Relaxed structures: BeGeN2

Biaxial strain was applied to BeGeN2 in the (100) plane. Positive strain is tensile. Indices refer to the conventional cell of the ordered crystal (I-42d). The atoms and the rest of the lattice relaxed, so that the only stress is the imposed one.

BeGeN2 (I-42d), relaxed in PBEsol (GPAW):
{"group": "I-42d", "cell": {"a": 4.192, "c": 8.466}, "sites": [["Be", "4a", 0, 0, 0], ["Ge", "4b", 0, 0, 0.5], ["N", "8d", 0.2292, 0.75, 0.125]]}

BeGeN2 (I-42d), relaxed in LDA (VASP):
{"group": "I-42d", "cell": {"a": 4.165, "c": 8.419}, "sites": [["Be", "4a", 0, 0, 0], ["Ge", "4b", 0, 0, 0.5], ["N", "8d", 0.226, 0.75, 0.125]]}

BeGeN2 (I-42d), relaxed in TM (VASP):
{"group": "I-42d", "cell": {"a": 4.175, "c": 8.438}, "sites": [["Be", "4a", 0, 0, 0], ["Ge", "4b", 0, 0, 0.5], ["N", "8d", 0.2288, 0.75, 0.125]]}

BeGeN2 (I-42d), -0.8% biaxial strain in the (100) plane, relaxed in r2SCAN (VASP):
{"group": "I2_12_12_1", "cell": {"a": 4.149, "b": 4.21, "c": 8.372}, "sites": [["Be", "4c", 0, 0.25, 0.6246], ["Ge", "4c", 0, 0.25, 0.1253], ["N", "4a", 0.2308, 0.5, 0.75], ["N", "4b", 0.25, 0.0179, 0.5]]}

BeGeN2 (I-42d), -0.8% biaxial strain in the (100) plane, relaxed in PBEsol (GPAW):
{"group": "I2_12_12_1", "cell": {"a": 4.159, "b": 4.222, "c": 8.398}, "sites": [["Be", "4c", 0, 0.25, 0.6246], ["Ge", "4c", 0, 0.25, 0.1253], ["N", "4a", 0.228, 0.5, 0.75], ["N", "4b", 0.25, 0.0206, 0.5]]}

BeGeN2 (I-42d), -0.8% biaxial strain in the (100) plane, relaxed in LDA (VASP):
{"group": "I2_12_12_1", "cell": {"a": 4.132, "b": 4.195, "c": 8.352}, "sites": [["Be", "4c", 0, 0.25, 0.6246], ["Ge", "4c", 0, 0.25, 0.1253], ["N", "4a", 0.2247, 0.5, 0.75], ["N", "4b", 0.25, 0.0238, 0.5]]}

BeGeN2 (I-42d), -0.8% biaxial strain in the (100) plane, relaxed in TM (VASP):
{"group": "I2_12_12_1", "cell": {"a": 4.141, "b": 4.205, "c": 8.37}, "sites": [["Be", "4c", 0, 0.25, 0.6246], ["Ge", "4c", 0, 0.25, 0.1253], ["N", "4a", 0.2275, 0.5, 0.75], ["N", "4b", 0.25, 0.021, 0.5]]}

BeGeN2 (I-42d), +0.8% biaxial strain in the (100) plane, relaxed in r2SCAN (VASP):
{"group": "I2_12_12_1", "cell": {"a": 4.154, "b": 4.216, "c": 8.507}, "sites": [["Be", "4c", 0, 0.25, 0.6246], ["Ge", "4c", 0, 0.25, 0.1253], ["N", "4a", 0.2319, 0, 0.75], ["N", "4b", 0.25, 0.4832, 0.5]]}

BeGeN2 (I-42d), +0.8% biaxial strain in the (100) plane, relaxed in PBEsol (GPAW):
{"group": "I2_12_12_1", "cell": {"a": 4.162, "b": 4.226, "c": 8.534}, "sites": [["Be", "4c", 0, 0.25, 0.6246], ["Ge", "4c", 0, 0.25, 0.1253], ["N", "4a", 0.229, 0, 0.75], ["N", "4b", 0.25, 0.4805, 0.5]]}

BeGeN2 (I-42d), +0.8% biaxial strain in the (100) plane, relaxed in LDA (VASP):
{"group": "I2_12_12_1", "cell": {"a": 4.134, "b": 4.198, "c": 8.486}, "sites": [["Be", "4c", 0, 0.25, 0.6246], ["Ge", "4c", 0, 0.25, 0.1253], ["N", "4a", 0.2258, 0, 0.75], ["N", "4b", 0.25, 0.4773, 0.5]]}

BeGeN2 (I-42d), +1.6% biaxial strain in the (100) plane, relaxed in r2SCAN (VASP):
{"group": "I2_12_12_1", "cell": {"a": 4.125, "b": 4.249, "c": 8.574}, "sites": [["Be", "4c", 0, 0.25, 0.6243], ["Ge", "4c", 0, 0.25, 0.1256], ["N", "4a", 0.2318, 0, 0.75], ["N", "4b", 0.25, 0.4843, 0.5]]}

BeGeN2 (I-42d), +1.6% biaxial strain in the (100) plane, relaxed in PBEsol (GPAW):
{"group": "I2_12_12_1", "cell": {"a": 4.13, "b": 4.259, "c": 8.601}, "sites": [["Be", "4c", 0, 0.25, 0.6243], ["Ge", "4c", 0, 0.25, 0.1256], ["N", "4a", 0.2288, 0, 0.75], ["N", "4b", 0.25, 0.4817, 0.5]]}

BeGeN2 (I-42d), +1.6% biaxial strain in the (100) plane, relaxed in LDA (VASP):
{"group": "I2_12_12_1", "cell": {"a": 4.103, "b": 4.232, "c": 8.554}, "sites": [["Be", "4c", 0, 0.25, 0.6243], ["Ge", "4c", 0, 0.25, 0.1256], ["N", "4a", 0.2256, 0, 0.75], ["N", "4b", 0.25, 0.4785, 0.5]]}

BeGeN2 (I-42d), +1.6% biaxial strain in the (100) plane, relaxed in TM (VASP):
{"group": "I2_12_12_1", "cell": {"a": 4.115, "b": 4.241, "c": 8.573}, "sites": [["Be", "4c", 0, 0.25, 0.6246], ["Ge", "4c", 0, 0.25, 0.1252], ["N", "4a", 0.2286, 0, 0.75], ["N", "4b", 0.25, 0.4808, 0.5]]}

BeGeN2 (I-42d), +1.6% biaxial strain in the (100) plane, other dimensions held, relaxed in r2SCAN (VASP):
{"group": "I2_12_12_1", "cell": {"a": 4.182, "b": 4.249, "c": 8.574}, "sites": [["Be", "4c", 0, 0.25, 0.6246], ["Ge", "4c", 0, 0.25, 0.1253], ["N", "4a", 0.2334, 0, 0.75], ["N", "4b", 0.25, 0.4847, 0.5]]}

BeGeN2 (I-42d), +1.6% biaxial strain in the (100) plane, other dimensions held, relaxed in PBEsol (GPAW):
{"group": "I2_12_12_1", "cell": {"a": 4.192, "b": 4.259, "c": 8.601}, "sites": [["Be", "4c", 0, 0.25, 0.6246], ["Ge", "4c", 0, 0.25, 0.1253], ["N", "4a", 0.2307, 0, 0.75], ["N", "4b", 0.25, 0.4821, 0.5]]}

BeGeN2 (I-42d), +1.6% biaxial strain in the (100) plane, other dimensions held, relaxed in LDA (VASP):
{"group": "I2_12_12_1", "cell": {"a": 4.165, "b": 4.232, "c": 8.554}, "sites": [["Be", "4c", 0, 0.25, 0.6246], ["Ge", "4c", 0, 0.25, 0.1253], ["N", "4a", 0.2275, 0, 0.75], ["N", "4b", 0.25, 0.479, 0.5]]}

BeGeN2 (I-42d), +1.6% biaxial strain in the (100) plane, other dimensions held, relaxed in TM (VASP):
{"group": "I2_12_12_1", "cell": {"a": 4.175, "b": 4.241, "c": 8.573}, "sites": [["Be", "4c", 0, 0.25, 0.6248], ["Ge", "4c", 0, 0.25, 0.1251], ["N", "4a", 0.2302, 0, 0.75], ["N", "4b", 0.25, 0.4813, 0.5]]}
